Relaxed structures: SiC

The amount of O in SiC was varied, by putting it in place of one C atom (site 3 of 8) in cells of 64 and 16 atoms. In each cell the atoms and the lattice relaxed.

O substituting for C (site 3 of 8) in SiC (R3m), 3.12% O, spin-polarized, relaxed in r2SCAN (our DFT code):
{"group": "R3m", "cell": {"a": 6.167, "c": 60.511}, "sites": [["C", "3a", 0, 0, 0.0309], ["C", "3a", 0, 0, 0.1142], ["C", "3a", 0, 0, 0.3226], ["C", "3a", 0, 0, 0.4893], ["C", "3a", 0, 0, 0.6141], ["C", "3a", 0, 0, 0.7393], ["C", "3a", 0, 0, 0.864], ["C", "9b", 0, 0.5, 0.7393], ["C", "9b", 0.0001, 0.5001, 0.031], ["C", "9b", 0.0001, 0.5001, 0.489], ["C", "9b", 0.0002, 0.5001, 0.1142], ["C", "9b", 0.0005, 0.5003, 0.3228], ["C", "9b", 0.0027, 0.5013, 0.864], ["C", "9b", 0.0112, 0.5056, 0.238], ["C", "9b", 0.1672, 0.3345, 0.9479], ["O", "3a", 0, 0, 0.2364], ["Si", "3a", 0, 0, 0.083], ["Si", "3a", 0, 0, 0.2082], ["Si", "3a", 0, 0, 0.2911], ["Si", "3a", 0, 0, 0.458], ["Si", "3a", 0, 0, 0.5825], ["Si", "3a", 0, 0, 0.7081], ["Si", "3a", 0, 0, 0.8327], ["Si", "3a", 0, 0, 0.9998], ["Si", "9b", 0, 0.5, 0.4579], ["Si", "9b", 0.0001, 0.5, 0.083], ["Si", "9b", 0.0007, 0.5004, 0.9998], ["Si", "9b", 0.001, 0.5005, 0.2917], ["Si", "9b", 0.0015, 0.5007, 0.8328], ["Si", "9b", 0.0022, 0.5011, 0.2073], ["Si", "9b", 0.0642, 0.5321, 0.5844], ["Si", "9b", 0.1667, 0.3334, 0.0414]]}

O substituting for C (site 3 of 8) in SiC (R3m), 3.12% O, spin-polarized, relaxed in PBEsol (our DFT code):
{"group": "R3m", "cell": {"a": 6.161, "c": 60.427}, "sites": [["C", "3a", 0, 0, 0.1141], ["C", "3a", 0, 0, 0.2394], ["C", "3a", 0, 0, 0.3641], ["C", "3a", 0, 0, 0.5309], ["C", "3a", 0, 0, 0.6143], ["C", "3a", 0, 0, 0.8226], ["C", "3a", 0, 0, 0.9894], ["C", "9b", 0, 0.5, 0.5309], ["C", "9b", 0, 0.5, 0.2393], ["C", "9b", 0, 0.5, 0.9892], ["C", "9b", 0.0002, 0.5001, 0.6143], ["C", "9b", 0.0004, 0.5002, 0.8226], ["C", "9b", 0.0018, 0.5009, 0.3643], ["C", "9b", 0.0055, 0.5027, 0.7385], ["C", "9b", 0.1672, 0.3343, 0.4476], ["O", "3a", 0, 0, 0.7373], ["Si", "3a", 0, 0, 0.0828], ["Si", "3a", 0, 0, 0.2081], ["Si", "3a", 0, 0, 0.3327], ["Si", "3a", 0, 0, 0.4997], ["Si", "3a", 0, 0, 0.583], ["Si", "3a", 0, 0, 0.7073], ["Si", "3a", 0, 0, 0.7915], ["Si", "3a", 0, 0, 0.958], ["Si", "9b", 0, 0.5, 0.208], ["Si", "9b", 0.0001, 0.5001, 0.5831], ["Si", "9b", 0.0002, 0.5001, 0.4998], ["Si", "9b", 0.0006, 0.5003, 0.7074], ["Si", "9b", 0.0007, 0.5003, 0.7916], ["Si", "9b", 0.0012, 0.5006, 0.3328], ["Si", "9b", 0.0359, 0.518, 0.0837], ["Si", "9b", 0.1667, 0.3334, 0.2912]]}

O substituting for C (site 3 of 8) in SiC (R3m), 12.5% O, relaxed in r2SCAN (our DFT code):
16
Lattice="-1.5306 2.651 0 1.5306 2.651 0 -1.5306 -0.8837 -20.7771" pbc="T T T"
C -1.531 2.651 -20.285
Si -1.531 2.651 -18.391
C -1.531 0.884 -17.776
Si -1.531 0.884 -15.85
O -1.531 2.651 -14.39
Si -1.531 2.651 -12.716
C 0 1.767 -12.109
Si 0 1.767 -10.215
C 0 3.535 -9.586
Si 0 3.535 -7.697
C -1.531 2.651 -7.067
Si -1.531 2.651 -5.179
C 0 1.767 -4.552
Si 0 1.767 -2.657
C -1.531 2.651 -2.024
Si -1.531 2.651 -0.135

O substituting for C (site 3 of 8) in SiC (R3m), 12.5% O, relaxed in PBEsol (our DFT code):
16
Lattice="-1.5311 2.6519 0 1.5311 2.6519 0 -1.5311 -0.884 -20.7467" pbc="T T T"
C -1.531 2.652 -20.246
Si -1.531 2.652 -18.352
C -1.531 0.884 -17.735
Si -1.531 0.884 -15.816
O -1.531 2.652 -14.396
Si -1.531 2.652 -12.706
C 0 1.768 -12.103
Si 0 1.768 -10.207
C 0 3.536 -9.579
Si 0 3.536 -7.688
C -1.531 2.652 -7.06
Si -1.531 2.652 -5.17
C 0 1.768 -4.544
Si 0 1.768 -2.649
C -1.531 2.652 -2.016
Si -1.531 2.652 -0.126

O substituting for C (site 3 of 8) in SiC (R3m), 12.5% O, relaxed in LDA (VASP):
16
Lattice="-1.525 2.6413 0 1.525 2.6413 0 -1.525 -0.8804 -20.6618" pbc="T T T"
C -1.525 2.641 -20.162
Si -1.525 2.641 -18.276
C -1.525 0.88 -17.661
Si -1.525 0.88 -15.747
O -1.525 2.641 -14.341
Si -1.525 2.641 -12.654
C 0 1.761 -12.055
Si 0 1.761 -10.166
C 0 3.522 -9.541
Si 0 3.522 -7.657
C -1.525 2.641 -7.032
Si -1.525 2.641 -5.149
C 0 1.761 -4.525
Si 0 1.761 -2.637
C -1.525 2.641 -2.008
Si -1.525 2.641 -0.124

O substituting for C (site 3 of 8) in SiC (R3m), 12.5% O, relaxed in HSE06 (our DFT code):
16
Lattice="-1.5275 2.6457 0 1.5275 2.6457 0 -1.5275 -0.8819 -20.7163" pbc="T T T"
C -1.527 2.646 -20.218
Si -1.527 2.646 -18.328
C -1.527 0.882 -17.712
Si -1.527 0.882 -15.796
O -1.527 2.646 -14.363
Si -1.527 2.646 -12.689
C 0 1.764 -12.082
Si 0 1.764 -10.192
C 0 3.528 -9.564
Si 0 3.528 -7.677
C -1.527 2.646 -7.049
Si -1.527 2.646 -5.163
C 0 1.764 -4.537
Si 0 1.764 -2.646
C -1.527 2.646 -2.014
Si -1.527 2.646 -0.128
